Computed properties of Na8Mg3InPb4 (P-6m2)

Na8Mg3InPb4 was derived from Na2MgPb (P63/mmc) by replacing 25% of the Mg by In in an ordered pattern. Its cell repeats the parent's along one axis only, so it is a superlattice, whose gap and energy can be far from those of a well-mixed alloy.

PBE: plane-wave DFT, gave the structure
PET-OMAD-S: machine-learned potential, relaxed for itself

Computing times, on virtual CPUs of a shared Intel Xeon (Granite Rapids) server
Method | k-points | One run
PBE | 8×8×2 | 4.6 min on 1 CPU
PET-OMAD-S | n/a | under 1 s on 1 CPU
One run is the wall time to compute the 16-atom cell from scratch, at fixed geometry with those k-points, plus any analysis of its bands, orbitals and charges, which differs between methods.

The density of states is a broadened average over interpolated bands, and can be 20% or more from the value at the Fermi level itself.

The crystal is hexagonal, P-6m2 (No. 187), with a = 5.215 Å, c = 20.426 Å. Its sites are Na 2i (2/3, 1/3, 0.1676), 2i (2/3, 1/3, 0.3359), 2h (1/3, 2/3, 0.0880), 2h (1/3, 2/3, 0.4152); In 1a (0, 0, 0); Mg 1b (0, 0, 1/2), 2g (0, 0, 0.2488); Pb 1e (2/3, 1/3, 0), 1f (2/3, 1/3, 1/2), 2h (1/3, 2/3, 0.2508).

At 0 K, PET-OMAD-S finds a vibration that is very soft or unstable.

Property | PBE | PET-OMAD-S
Formation energy (eV/atom) | −0.139 | −0.148
Volume per atom (Å³) | 30.07 | 28.82
Bulk modulus (GPa) | n/a | 20
Density of states within 0.4 eV of E_F (states/eV per atom) | 0.25 | n/a

It has no band gap in PBE.